VSeTe (C2/m)

VSeTe was derived from PtSeTe (C2/m; itself made from PtSe2 by substitution) by replacing Pt by V.

Method
Structure relaxed by PBEsol in our DFT code. Also run on that structure: the hybrid HSE06 (VASP). Relaxed separately: the machine-learned potential PET-OMat-S.

Computing times, on virtual CPUs of a shared AMD EPYC server
Method | k-points | One run
PBEsol (our DFT code) | 10×7×10 | 72 s on 2 CPUs
HSE06 (VASP) | 5×4×5 | not given
PET-OMat-S | n/a | under 1 s on 1 CPU
One run is the wall time to compute the 6-atom cell from scratch, at fixed geometry with those k-points, plus any analysis of its bands, orbitals and charges, which differs between methods.

The cell's proportions changed by 47% as it relaxed. The density of states is a broadened average over interpolated bands, and can be 20% or more from the value at the Fermi level itself. Bulk VSeTe was computed with parallel spins. At its relaxed geometry under PBEsol, one antiparallel start ends within 15 meV per magnetic atom, so the true order is left open.

Structure
The crystal is monoclinic (C2/m). Its primitive cell in POSCAR format:
VSeTe
1.0
3.3775 0 0
0 5.8798 0.1445
-1.6888 3.1362 6.7943
Se Te V
2 2 2
Direct
0.3874 0.9587 0.7748
0.6126 0.0413 0.2252
0.1341 0.5149 0.2682
0.8659 0.4851 0.7318
0 0 0
0.5 0.5 0

Properties
Property | PBEsol | HSE06 | PET-OMat-S
Formation energy (eV/atom) | −0.517 | n/a | −0.513
Spin moment per atom (μB) | 0.17 | 0.42 | n/a
Volume per atom (Å³) | 22.23 | n/a | 26.69
Bulk modulus (GPa) | 29 | n/a | 10
Density of states at E_F (states/eV per atom) | 0.67 | n/a | n/a
Shear modulus (GPa) | 18 | n/a | 8

It has no band gap in PBEsol, and the states at the Fermi level are mainly V d. r2SCAN in our DFT code has no result, as it relaxes the parent to another structure. r2SCAN in the program GPAW has no result, as it relaxes the parent to another structure.

Stability
At 0 K, PBEsol finds no imaginary vibration at the zone centre.